Relaxed structures: Ba4BiSb

In Ba4BiSb, a fraction x of the Ba atoms was replaced by Sr. Every composition used one cell of 6 atoms with 4 of these sites, and the atoms and the lattice relaxed.

Ba3SrBiSb (Imm2), relaxed in PBEsol (GPAW):
{"group": "Imm2", "cell": {"a": 5.146, "b": 5.216, "c": 18.554}, "sites": [["Ba", "2a", 0, 0, 0.0018], ["Ba", "2b", 0, 0.5, 0.3201], ["Ba", "2b", 0, 0.5, 0.6776], ["Bi", "2b", 0, 0.5, 0.8675], ["Sb", "2b", 0, 0.5, 0.1314], ["Sr", "2a", 0, 0, 0.5016]]}
